Crystal record: Hg2Sn4Se5Te (P3m1)

This crystal was built from Pb2Sn4Se5Te (P3m1; itself made from PbSn2Se3 by substitution) by replacing Pb by Ge, then replacing Ge by Hg.

Method
We optimised the atoms and lattice with plane-wave PBEsol in GPAW, keeping the symmetry. For comparison we relaxed it with the machine-learned potential PET-OMAD-S and r2SCAN (VASP).

Computing times, on virtual CPUs of a shared AMD EPYC server
Method | k-points | One run
PBEsol (GPAW) | 8×8×2 | 2.4 min on 8 CPUs
r2SCAN (VASP) | 8×8×2 | not given
OFR2 (VASP) | 8×8×2 | not given
PET-OMAD-S | n/a | under 1 s on 1 CPU
One run is the wall time to compute the 12-atom cell from scratch, at fixed geometry with those k-points, plus any analysis of its bands, orbitals and charges, which differs between methods.

A machine-learned potential finds that this structure, once disturbed, distorts and gains at least 29 meV per atom. The density of states is a broadened average over interpolated bands, and can be 20% or more from the value at the Fermi level itself.

Properties
Formation energy (eV/atom): PBEsol gives −0.309, PET-OMAD-S gives −0.320, r2SCAN gives −0.281
Volume per atom (Å³): PBEsol gives 25.73, PET-OMAD-S gives 25.67, r2SCAN gives 26.75
Density of states within 0.4 eV of E_F (states/eV per atom): PBEsol gives 0.34, r2SCAN gives 0.33

It has no band gap in PBEsol.

Stability
At 0 K, PET-OMAD-S finds a vibration that is very soft or unstable.

Structure
The crystal is trigonal (P3m1). Its primitive cell in extended XYZ format, in Å:
12
Lattice="3.6559 2.1107 0 -3.6559 2.1107 0 0 0 20.0085" pbc="T T T"
Se 1.219 2.111 1.746
Se 0 0 8.412
Se -1.219 2.111 5.082
Se 1.219 2.111 11.537
Se -1.219 2.111 14.855
Sn 1.219 2.111 6.764
Sn 0 0 3.386
Sn 1.219 2.111 16.537
Sn 0 0 13.18
Te 0 0 18.408
Hg -1.219 2.111 0.163
Hg -1.219 2.111 9.976